Relaxed structures: Sb2Se2Te

In a sheet of Sb2Se2Te, every Sb atom was replaced by Sc or Bi. Each began in the structure of Sb2Se2Te, and the atoms and the in-plane lattice relaxed within its symmetry.

A sheet of Sc2Se2Te, relaxed in PBE (SIESTA):
5
Lattice="4.0035 0 0 -2.0018 3.4671 0 0 0 20.1444" pbc="T T F"
Se 0 2.311 6.803
Sc 2.002 1.156 8.065
Te 0 0 10.072
Sc 0 2.311 12.079
Se 2.002 1.156 13.342

A sheet of Bi2Se2Te, relaxed in PBEsol (GPAW):
5
Lattice="4.1938 0 0 -2.0969 3.632 0 0 0 20.8335" pbc="T T F"
Se 0 2.421 6.794
Bi 2.097 1.211 8.307
Te 0 0 10.417
Bi 0 2.421 12.527
Se 2.097 1.211 14.039
